Crystal record: Ta3WS8 (Cmmm)

This crystal was built from Nb3WO8 (Cmmm; itself made from NbO2 by substitution) by replacing Nb by Ta, then replacing O by S.

Method
The geometry is from r2SCAN (VASP, 520 eV cutoff) under symmetry constraints. Values from PBEsol (GPAW) and the machine-learned potential PET-OMAD-S follow a separate relaxation.

Computing times, on virtual CPUs of a shared Intel Xeon server
Method | k-points | One run
r2SCAN (VASP) | 5×5×5 | not given
r2SCAN (GPAW) | 5×5×5 | 18 min on 8 CPUs
PBEsol (GPAW) | 5×5×5 | 2.8 min on 6 CPUs
rSCAN (GPAW) | 5×5×5 | 20 min on 8 CPUs
PET-OMAD-S | n/a | under 1 s on 1 CPU
One run is the wall time to compute the 12-atom cell from scratch, at fixed geometry with those k-points, plus any analysis of its bands, orbitals and charges, which differs between methods.

A machine-learned potential finds that this structure, once disturbed, distorts and gains at least 28 meV per atom. The formation energy's elemental references include the S8 molecule. The density of states is a broadened average over interpolated bands, and can be 20% or more from the value at the Fermi level itself.

Structure
Orthorhombic, Cmmm (No. 65), with a = 8.419 Å, b = 8.454 Å, c = 6.676 Å
S 4g (0.287, 0, 0), 8n (0, 0.204, 0.247), 4h (0.298, 0, 1/2)
Ta 4l (0, 1/2, 0.233), 2d (0, 0, 1/2)
W 2a (0, 0, 0)

Properties
Formation energy (eV/atom): r2SCAN gives −0.900, PBEsol gives −0.837
Volume per atom (Å³): r2SCAN gives 19.80, PBEsol gives 19.29, PET-OMAD-S gives 19.12
Bulk modulus (GPa): PET-OMAD-S gives 125
Density of states within 0.4 eV of E_F (states/eV per atom): r2SCAN gives 0.51, PBEsol gives 0.51

It has no band gap in r2SCAN, and the states at the Fermi level are mainly Ta d, W d and S p.

Stability
At 0 K, PET-OMAD-S finds it unstable, with imaginary vibration at the zone centre (down to 65i cm⁻¹).